Computed properties of HfTi5Ga2O2 (Amm2)

HfTi5Ga2O2 was built from Zr3GaO (Cmcm) by replacing 83.3% of the Zr by Hf in an ordered pattern, then replacing Hf by Ti, then replacing Zr by Hf.

r2SCAN: meta-GGA DFT (our DFT code), gave the structure
HSE06: hybrid DFT (our DFT code), relaxed for itself
PBEsol: plane-wave DFT (our DFT code), relaxed for itself
MACE-MPA-0: machine-learned potential, relaxed for itself

Computing times, on virtual CPUs of a shared AMD EPYC server
Method | k-points | One run
r2SCAN (our DFT code) | 10×10×4 | 2 min on 1 CPU
r2SCAN (VASP) | 10×10×4 | not given
PBEsol (our DFT code) | 10×10×4 | 87 s on 1 CPU
LAK (VASP) | 10×10×4 | not given
SCAN+rVV10 (VASP) | 10×10×4 | not given
HSE06 (our DFT code) | 10×10×4 | 2.2 min on 8 CPUs
HSE12s (our DFT code) | 10×10×4 | 1.9 min on 8 CPUs
MACE-MPA-0 | n/a | under 1 s on 1 CPU
PBEsol+DMFT (w2dynamics) | 12×12×4 | not given
One run is the wall time to compute the 10-atom cell from scratch, at fixed geometry with those k-points, plus any analysis of its bands, orbitals and charges, which differs between methods. DMFT's k-points and times are for primitive cells, which can have fewer atoms, and one run covers its bands and all the iterations of its loop.

HSE06 tends to make a metal's bands too wide and its moments too large, so a GGA is often nearer to measurement. The density of states is a broadened average over interpolated bands, and can be 20% or more from the value at the Fermi level itself.

The crystal is orthorhombic (Amm2). Its primitive cell in extended XYZ format, in Å:
10
Lattice="1.5824 -5.2479 0 1.5824 5.2479 0 0 0 8.3633" pbc="T T T"
O 1.582 -5.24 0.065
O 1.582 -5.24 4.116
Ga 1.582 2.596 2.091
Ga 1.582 -2.679 6.272
Ti 1.582 -4.766 2.091
Ti 1.582 -1.369 0.382
Ti 1.582 1.39 8.069
Ti 1.582 1.39 4.476
Ti 1.582 -1.369 3.8
Hf 1.582 4.79 6.272

Formation energy (eV/atom): r2SCAN gives −1.444, HSE06 gives −1.363, PBEsol gives −1.417, MACE-MPA-0 gives −1.371
Volume per atom (Å³): r2SCAN gives 13.89, HSE06 gives 13.79, PBEsol gives 13.63, MACE-MPA-0 gives 14.06
Bulk modulus (GPa): PBEsol gives 164, MACE-MPA-0 gives 170
Density of states at E_F (states/eV per atom): r2SCAN gives 0.60, HSE06 gives 0.45, PBEsol gives 0.61
Shear modulus (GPa): PBEsol gives 80, MACE-MPA-0 gives 78
Debye temperature from elasticity (K): PBEsol gives 464, MACE-MPA-0 gives 460

It has no band gap in r2SCAN, and the states at the Fermi level are mainly Ti d. It has none in HSE06 or HSE12s either. Dynamical mean-field theory (PBEsol+DMFT in w2dynamics; U = 4.6 eV and J = 0.57 eV on Ti d; a static U of 8 eV on O p) describes the paramagnet at 600 K. Such results depend on U and J, and some true Mott insulators stay metals. The paramagnet is a Fermi liquid. It has a mass enhancement of 1.2 and no large unscreened d moment.

At 0 K, PBEsol finds no imaginary vibration at the zone centre.